Relaxed structures: CdSn4Te5

In CdSn4Te5, every Te atom was replaced by S or Se. Each began in the structure of CdSn4Te5, and the atoms and the lattice relaxed within its symmetry.

CdSn4Te5 (I4), relaxed in vdW-DF3-opt1 (Quantum ESPRESSO):
{"group": "I4", "cell": {"a": 9.914, "c": 6.287}, "sites": [["Cd", "2a", 0, 0, 0.0193], ["Sn", "8c", 0.0984, 0.2992, 0.5226], ["Te", "2a", 0, 0, 0.5222], ["Te", "8c", 0.0961, 0.2922, 0.0235]]}

CdSn4Te5 (I4), relaxed in vdW-DF (SIESTA):
{"group": "I4", "cell": {"a": 10.318, "c": 6.744}, "sites": [["Cd", "2a", 0, 0, 0.9756], ["Sn", "8c", 0.1, 0.298, 0.5056], ["Te", "2a", 0, 0, 0.5345], ["Te", "8c", 0.0978, 0.2885, 0.0484]]}

CdSn4S5 (I4), relaxed in vdW-DF3-opt1 (Quantum ESPRESSO):
{"group": "I4", "cell": {"a": 9.042, "c": 5.759}, "sites": [["Cd", "2a", 0, 0, 0.0168], ["S", "2a", 0, 0, 0.5241], ["S", "8c", 0.0987, 0.2841, 0.0251], ["Sn", "8c", 0.1038, 0.2966, 0.5212]]}

CdSn4S5 (I4), relaxed in r2SCAN (our DFT code) (doubtful: this method may have relaxed the cell to another structure than the given one):
{"group": "I4", "cell": {"a": 9.173, "c": 5.917}, "sites": [["Cd", "2a", 0, 0, 0.9903], ["S", "2a", 0, 0, 0.5381], ["S", "8c", 0.1098, 0.2701, 0.0507], ["Sn", "8c", 0.1088, 0.2927, 0.4988]]}

CdSn4Se5 (I4/m), relaxed in vdW-DF3-opt1 (Quantum ESPRESSO):
{"group": "I4/m", "cell": {"a": 9.356, "c": 5.951}, "sites": [["Cd", "2a", 0, 0, 0], ["Se", "2b", 0, 0, 0.5], ["Se", "8h", 0.0966, 0.2876, 0], ["Sn", "8h", 0.1022, 0.2971, 0.5]]}

CdSn4Se5 (I4/m), relaxed in vdW-DF (SIESTA):
{"group": "I4/m", "cell": {"a": 9.78, "c": 6.223}, "sites": [["Cd", "2a", 0, 0, 0], ["Se", "2b", 0, 0, 0.5], ["Se", "8h", 0.0982, 0.2849, 0], ["Sn", "8h", 0.1048, 0.2957, 0.5]]}
